Crystal record: CsNaMgSe2 (I-4m2)

The starting structure is a calculated one from the Alexandria database (agm002347377).

HSE06: hybrid DFT (VASP), gave the structure
r2SCAN: meta-GGA DFT (VASP), relaxed for itself
PET-OMAD-S: machine-learned potential, relaxed for itself

Computing times, on virtual CPUs of a shared Intel Xeon server
Method | k-points | One run
HSE06 (VASP) | 3×3×3 | 2.5 min on 1 CPU
r2SCAN (VASP) | 6×6×6 | 2.1 min on 1 CPU
r2SCAN+rVV10 (VASP) | 6×6×6 | 3.5 min on 1 CPU
HSE12 (VASP) | 3×3×3 | 94 s on 1 CPU
HSE06+BSE (VASP) | 6×6×6 | 26 min on 16 CPUs
PET-OMAD-S | n/a | under 1 s on 1 CPU
One run is the wall time to compute the 5-atom cell from scratch, at fixed geometry with those k-points, plus any analysis of its bands, orbitals and charges, which differs between methods. Semilocal runs correct the energies, forces and stresses of HSE06 (VASP) for a coarse k-mesh, and a single run's time leaves them out. The time of a method with +BSE in its name includes its semilocal bands and screening, but not the run whose gap it borrows.

Optical values are for the mean permittivity over polarisations, from direct transitions, broadened by 0.1 eV or more, and lack excitons, local fields and phonons. They have a k-mesh of their own (12×12×12), which can leave them a few per cent off. For HSE06 they come from its own bands, often on a coarser mesh. The onset of absorption is not the band gap. In tests on known crystals, it was typically 23% too low in PBEsol and 8% too low in r2SCAN, but 9% too high with the hybrid HSE06. In tests on transparent crystals, the index at 589 nm was typically 11% too high in PBEsol and 6% too high in r2SCAN, and 3 or 4% off with the hybrid HSE06. The HSE06 k-mesh is coarse, which can put its gap about 0.1 eV off.

data_CsNaMgSe2
_symmetry_space_group_name_H-M 'I-4m2'
_symmetry_Int_Tables_number 119
_cell_length_a 4.558
_cell_length_b 4.558
_cell_length_c 14.882
_cell_angle_alpha 90
_cell_angle_beta 90
_cell_angle_gamma 90
loop_
_atom_site_label
_atom_site_fract_x
_atom_site_fract_y
_atom_site_fract_z
Na1 0 0.5 0.25
Mg1 0.5 0 0.25
Se1 0 0 0.3485
Cs1 0 0 0

Property | Method and value
Band gap (eV) | HSE06 gives 3.08, r2SCAN gives 2.80
Formation energy (eV/atom) | HSE06 gives −1.297, r2SCAN gives −1.392, PET-OMAD-S gives −1.163
Volume per atom (Å³) | HSE06 gives 30.92, r2SCAN gives 30.62, PET-OMAD-S gives 29.61
Onset of strong absorption (10 per μm), in eV | HSE06 gives 4.23, r2SCAN gives 3.96
Reflectance at 589 nm (%) | HSE06 gives 12.1, r2SCAN gives 13.4
Refractive index at 589 nm | HSE06 gives 2.07, r2SCAN gives 2.15

In HSE06 the gap is indirect; the conduction edge is mainly Se s and Mg s. Excitons were added by the Bethe-Salpeter equation (HSE06+BSE, in VASP), on r2SCAN bands moved rigidly to the gap of HSE06. The equation's k-mesh and limited bands can put its refractive index 5% off, or 10% near the absorption edge. HSE06's gap is often 1 to 3 eV too narrow in a wide-gap crystal, and about 1 eV in a thin film, which puts the excitons too low by as much, and an index up to 15% too high. In HSE06+BSE, the mean refractive index at 589 nm is 2.39.

At 0 K, PBEsol in the program VASP finds no imaginary vibration at the zone centre.